Relaxed structures: Hg11BiTe12

A second Bi atom was put on Hg sites at different distances from the first, in Bi-doped HgTe. All runs used one cell of 24 atoms, in which the atoms and the lattice relaxed.

Hg11BiTe12 (C2), relaxed in PBEsol:
{"group": "C2", "cell": {"a": 15.329, "b": 8.881, "c": 10.465, "beta": 92.0}, "sites": [["Bi", "2a", 0, 0.8408, 0], ["Hg", "2a", 0, 0.3313, 0], ["Hg", "4c", 0.0876, 0.5835, 0.6639], ["Hg", "4c", 0.0892, 0.0854, 0.6658], ["Hg", "4c", 0.1635, 0.8351, 0.34], ["Hg", "4c", 0.1647, 0.327, 0.3424], ["Hg", "4c", 0.2484, 0.0674, 0.0017], ["Te", "2b", 0, 0.2735, 0.5], ["Te", "2b", 0, 0.7769, 0.5], ["Te", "4c", 0.1087, 0.109, 0.1603], ["Te", "4c", 0.1124, 0.6196, 0.1598], ["Te", "4c", 0.1356, 0.364, 0.8362], ["Te", "4c", 0.1541, 0.8594, 0.8175], ["Te", "4c", 0.2467, 0.5383, 0.5052]]}

Hg5BiTe6 (P1), close pair, relaxed in PBEsol:
24
Lattice="8.7319 0.0045 -0.054 -4.3567 7.4998 -0.0166 -0.049 -0.0294 10.6229" pbc="T T T"
Bi 1.457 2.591 0.034
Hg 5.785 2.489 0.101
Te 1.927 0.01 1.683
Te 6.271 0.017 1.709
Te 3.758 3.787 1.765
Te -0.702 3.826 1.868
Hg 1.432 5.023 3.358
Hg 3.685 1.238 3.512
Hg -0.745 1.281 3.562
Hg 5.752 4.972 3.592
Te 1.3 2.314 5.133
Te 5.667 2.246 5.209
Te 3.434 5.951 5.305
Te -0.897 6.01 5.395
Hg 1.421 7.474 6.941
Hg -0.708 3.681 7.014
Hg 3.738 3.743 7.017
Bi -3.034 7.453 7.051
Te 3.513 1.462 8.658
Te 7.796 1.497 8.752
Te 1.263 5.253 8.837
Te 5.636 5.059 8.968
Hg 3.619 6.182 10.545
Hg -0.719 6.147 10.564

Hg5BiTe6 (P1), far pair, relaxed in PBEsol:
24
Lattice="8.8795 -0.0227 0.035 -4.46 7.6776 -0.045 0.042 -0.011 10.6708" pbc="T T T"
Hg 1.42 2.409 0.007
Hg 5.938 2.584 0.014
Hg -0.805 6.307 -0.025
Te -0.413 3.769 1.558
Te -2.398 7.662 1.754
Te 1.984 7.656 1.78
Te 3.977 3.878 1.973
Bi 1.572 5.053 3.452
Hg 3.711 1.301 3.556
Hg 8.072 1.378 3.586
Hg 5.815 5.234 3.555
Te 1.294 2.351 5.067
Te -1.016 5.901 5.311
Te 5.653 2.048 5.35
Te 3.634 6.103 5.594
Hg 5.979 -0.004 7.148
Hg -0.548 3.806 7.103
Hg 3.866 3.809 7.111
Bi 1.418 0.042 7.212
Te -0.8 1.543 8.691
Te 3.47 1.704 8.878
Te 1.206 5.592 8.867
Te 5.721 5.341 9.101
Hg 3.625 6.248 10.65
